Relaxed structures: K2TaNbO6

In K2TaNbO6 at 4 GPa, every O atom was replaced by S or Se. Each began in the structure of K2TaNbO6, and the atoms and the lattice relaxed at 4 GPa within its symmetry.

K2TaNbO6 (R3m), at 4 GPa, relaxed in PBE (GPAW):
{"group": "R3m", "cell": {"a": 5.659, "c": 13.88}, "sites": [["K", "3a", 0, 0, 0.2535], ["K", "3a", 0, 0, 0.7534], ["Nb", "3a", 0, 0, 0.4995], ["O", "9b", 0.0003, 0.5002, 0.2582], ["O", "9b", 0.1672, 0.3345, 0.0918], ["Ta", "3a", 0, 0, 0]]}

K2TaNbS6 (R3m), at 4 GPa, relaxed in r2SCAN (our DFT code):
{"group": "R3m", "cell": {"a": 6.767, "c": 16.828}, "sites": [["K", "3a", 0, 0, 0.2579], ["K", "3a", 0, 0, 0.7582], ["Nb", "3a", 0, 0, 0.488], ["S", "9b", 0.0108, 0.5054, 0.261], ["S", "9b", 0.0111, 0.5056, 0.7602], ["Ta", "3a", 0, 0, 0.9887]]}

K2TaNbS6 (R3m), at 4 GPa, relaxed in PBEsol (our DFT code):
{"group": "R3m", "cell": {"a": 6.715, "c": 16.575}, "sites": [["K", "3a", 0, 0, 0.2583], ["K", "3a", 0, 0, 0.7586], ["Nb", "3a", 0, 0, 0.4901], ["S", "9b", 0.012, 0.506, 0.7594], ["S", "9b", 0.0122, 0.5061, 0.2602], ["Ta", "3a", 0, 0, 0.9907]]}

K2TaNbS6 (R3m), at 4 GPa, relaxed in PBE (GPAW):
{"group": "R3m", "cell": {"a": 6.792, "c": 16.837}, "sites": [["K", "3a", 0, 0, 0.2582], ["K", "3a", 0, 0, 0.7585], ["Nb", "3a", 0, 0, 0.4887], ["S", "9b", 0.0107, 0.5054, 0.7599], ["S", "9b", 0.0115, 0.5057, 0.2606], ["Ta", "3a", 0, 0, 0.9895]]}

K2TaNbSe6 (Fm-3m), at 4 GPa, relaxed in r2SCAN (our DFT code):
{"group": "Fm-3m", "cell": {"a": 10.01}, "sites": [["K", "8c", 0.25, 0.25, 0.25], ["Nb", "4a", 0, 0, 0], ["Se", "24e", 0, 0, 0.2505], ["Ta", "4b", 0, 0, 0.5]]}

K2TaNbSe6 (Fm-3m), at 4 GPa, relaxed in PBEsol (our DFT code):
{"group": "Fm-3m", "cell": {"a": 9.935}, "sites": [["K", "8c", 0.25, 0.25, 0.25], ["Nb", "4b", 0, 0, 0.5], ["Se", "24e", 0, 0, 0.2497], ["Ta", "4a", 0, 0, 0]]}

K2TaNbSe6 (Fm-3m), at 4 GPa, relaxed in PBE (GPAW):
{"group": "Fm-3m", "cell": {"a": 10.053}, "sites": [["K", "8c", 0.25, 0.25, 0.25], ["Nb", "4a", 0, 0, 0], ["Se", "24e", 0, 0, 0.2502], ["Ta", "4b", 0, 0, 0.5]]}
